Crystal record: Ag2Cu4Pt (Imm2)

Ag2Cu4Pt was built from Ag2Cu4Al (Imm2; itself made from Cu by substitution) by replacing Al by Pt.

We optimised the atoms and lattice with plane-wave r2SCAN in VASP, keeping the symmetry. For comparison we relaxed it with PBEsol (VASP), the machine-learned potential PET-OMAD-S and SOGGA (VASP).

Computing times, on virtual CPUs of a shared Intel Xeon server
Method | k-points | One run
r2SCAN (VASP) | 14×14×14 | 7 min on 16 CPUs
PBEsol (VASP) | 14×14×14 | 2.4 min on 8 CPUs
SOGGA (VASP) | 14×14×14 | 2.7 min on 8 CPUs
PET-OMAD-S | n/a | under 1 s on 1 CPU
One run is the wall time to compute the 7-atom cell from scratch, at fixed geometry with those k-points, plus any analysis of its bands, orbitals and charges, which differs between methods.

SOGGA is a GGA for solids, which keeps the gradient expansion to second order. The density of states is a broadened average over interpolated bands, and can be 20% or more from the value at the Fermi level itself.

The crystal is orthorhombic (Imm2). Its primitive cell in extended XYZ format, in Å:
7
Lattice="-2.7623 0 0 0 3.6019 0 1.3812 -1.801 -9.7" pbc="T T T"
Pt -1.381 1.801 -4.375
Cu 0 0 -8.147
Cu -1.381 1.801 -6.94
Cu 0 0 -5.678
Cu -1.381 1.801 -1.337
Ag -1.381 1.801 -9.589
Ag 0 0 -2.734

Property | Method and value
Formation energy (eV/atom) | r2SCAN gives 0.034, PBEsol gives 0.035, PET-OMAD-S gives 0.034, SOGGA gives 0.040
Volume per atom (Å³) | r2SCAN gives 13.79, PBEsol gives 13.48, PET-OMAD-S gives 13.46, SOGGA gives 13.31
Bulk modulus (GPa) | PET-OMAD-S gives 153
Density of states at E_F (states/eV per atom) | r2SCAN gives 0.31, PBEsol gives 0.33, SOGGA gives 0.33

It has no band gap in r2SCAN. The force field EAM disagrees on the bulk modulus, giving 114 GPa.

At 0 K, PET-OMAD-S finds no imaginary vibration in a supercell of 56 atoms. In r2SCAN it is unstable against its elements.